Orthorhombic FeCoPt4Ni2 from first principles

FeCoPt4Ni2 was modelled from FePt2Ni (Pmmm; itself made from FePt by substitution) by making a 1 + 1 superlattice of Fe and Co (100) planes ({100} on the underlying tetragonal axes).

How was it computed?
The geometry is from PBEsol (VASP, 450 eV cutoff) under symmetry constraints. Single-point runs followed with r2SCAN (VASP). Values from the machine-learned potential PET-OMat-S follow a separate relaxation.

Computing times, on virtual CPUs of a shared server
Method | k-points | One run
PBEsol (VASP) | 10×7×7 | 2 min on 6 CPUs
r2SCAN (VASP) | 10×7×7 | 12 min on 12 CPUs
PET-OMat-S | n/a | under 1 s on 1 CPU
One run is the wall time to compute the 8-atom cell from scratch, at fixed geometry with those k-points, plus any analysis of its bands, orbitals and charges, which differs between methods.

Bulk FeCoPt4Ni2 (1 + 1 superlattice) was computed with parallel spins. At its relaxed geometry under PBEsol, one antiparallel start ends about 80 meV per magnetic atom higher, and no other order was tried.

Where are the atoms?
{"space_group": "Pmmm (No. 47)", "abc_angstrom": [3.634, 5.34, 5.355], "angles": [90, 90, 90], "sites": [["Co", "1c", 0, 0, 0.5], ["Fe", "1g", 0, 0.5, 0.5], ["Ni", "1a", 0, 0, 0], ["Ni", "1e", 0, 0.5, 0], ["Pt", "4v", 0.5, 0.249, 0.2494]]}

What does the calculation predict?
Property | Method and value
Formation energy (eV/atom) | PBEsol gives −0.140, PET-OMat-S gives −0.158
Spin moment per atom (μB) | PBEsol gives 0.91, r2SCAN gives 1.05
Volume per atom (Å³) | PBEsol gives 12.99, PET-OMat-S gives 13.21
Bulk modulus (GPa) | PET-OMat-S gives 167

It has no band gap in PBEsol, and the states at the Fermi level are mainly Ni d and Pt d. The force field EAM disagrees on the bulk modulus, giving 218 GPa.

What is known of its stability?
At 0 K, PET-OMat-S finds no imaginary vibration in a supercell of 64 atoms.